Monoclinic La2YScO8 from first principles

La2YScO8 was built from LaYO4 (Cm) by replacing 50% of the Y by Sc in an ordered pattern.

How was it computed?
The geometry is from HSE06 (420 eV cutoff) under symmetry constraints. Values from r2SCAN and the hybrid LC-ωPBE+SOC follow a separate relaxation.

Computing times, on virtual CPUs of a shared Intel Xeon server
Method | k-points | One run
HSE06 | 4×3×4 | 5 min on 1 CPU
r2SCAN | 6×4×6 | 3.3 min on 1 CPU
r2SCAN+D3(BJ) | 6×4×6 | 1.7 min on 1 CPU
LC-ωPBE+SOC | 4×3×4 | 4.5 min on 16 CPUs
One run is the wall time to compute the 12-atom cell from scratch, at fixed geometry with those k-points, plus any analysis of its bands, orbitals and charges, which differs between methods. Semilocal runs correct the energies, forces and stresses of HSE06 and LC-ωPBE+SOC for a coarse k-mesh, and a single run's time leaves them out.

LC-ωPBE is a long-range-corrected hybrid that was made for molecules, and leaves out a solid's screening. LC-ωPBE typically makes a semiconductor's gap 4.5 eV too wide. The HSE06 k-mesh is coarse, which can put its gap about 0.05 eV off.

Where are the atoms?
data_La2YScO8
_symmetry_space_group_name_H-M 'Cm'
_symmetry_Int_Tables_number 8
_cell_length_a 13.486
_cell_length_b 3.891
_cell_length_c 6.633
_cell_angle_alpha 90
_cell_angle_beta 111.16
_cell_angle_gamma 90
loop_
_atom_site_label
_atom_site_fract_x
_atom_site_fract_y
_atom_site_fract_z
O1 0.8053 0 0.8746
O2 0.3032 0 0.3432
O3 0.9419 0 0.2946
O4 0.4449 0 0.7987
O5 0.6198 0 0.2336
O6 0.1049 0 0.7322
O7 0.6757 0 0.4659
O8 0.1773 0 0.9578
Sc1 0.7751 0 0.1599
Y1 0.2667 0 0.6667
La1 0.0042 0 0.0049
La2 0.496 0 0.4986

La has 8 O at 2.33 to 2.83 Å; Y has 8 O at 2.24 to 2.62 Å; Sc has 7 O at 2.07 to 2.46 Å.

What does the calculation predict?
Band gap (eV): HSE06 gives 5.27, r2SCAN gives 4.03, LC-ωPBE+SOC gives 10.83
Formation energy (eV/atom): HSE06 gives −2.948, r2SCAN gives −3.094
Volume per atom (Å³): HSE06 gives 13.52, r2SCAN gives 13.59, LC-ωPBE+SOC gives 13.50
Harmonic-mean hole mass (m_e): r2SCAN gives 1.91

In HSE06 the gap is indirect.

What is known of its stability?
At 0 K, HSE06 finds no imaginary vibration at the zone centre.